Relaxed structures: TiSnS4

A uniaxial stress strained a sheet of TiSnS4 along a shortest lattice vector. Positive strain is tensile. The atoms and the rest of the lattice relaxed, so that the only stress is the imposed one.

A sheet of TiSnS4, -1.5% uniaxial strain along a shortest lattice vector, relaxed in PBE (VASP):
6
Lattice="3.4959 0 0 0 6.3255 0 0 0 15.8936" pbc="T T F"
S 0 2.029 6.487
S 1.748 5.376 6.525
Ti 0 0 7.947
Sn 1.748 3.163 7.947
S 1.748 0.95 9.369
S 0 4.296 9.407

A sheet of TiSnS4, +1.5% uniaxial strain along a shortest lattice vector, relaxed in PBE (VASP):
6
Lattice="3.6023 0 0 0 6.274 0 0 0 15.8936" pbc="T T F"
S 0 2.031 6.502
S 1.801 5.347 6.543
Ti 0 0 7.947
Sn 1.801 3.137 7.947
S 1.801 0.927 9.35
S 0 4.243 9.392

A sheet of TiSnS4, +3% uniaxial strain along a shortest lattice vector, relaxed in PBE (VASP):
6
Lattice="3.6556 0 0 0 6.2479 0 0 0 15.8936" pbc="T T F"
S 0 2.023 6.509
S 1.828 5.328 6.551
Ti 0 0 7.947
Sn 1.828 3.124 7.947
S 1.828 0.92 9.343
S 0 4.225 9.384

A sheet of TiSnS4, +3% uniaxial strain along a shortest lattice vector, other dimensions held, relaxed in PBE (VASP):
6
Lattice="3.6556 0 0 0 6.2997 0 0 0 15.8936" pbc="T T F"
S 0 2.04 6.516
S 1.828 5.371 6.558
Ti 0 0 7.947
Sn 1.828 3.15 7.947
S 1.828 0.929 9.335
S 0 4.26 9.377
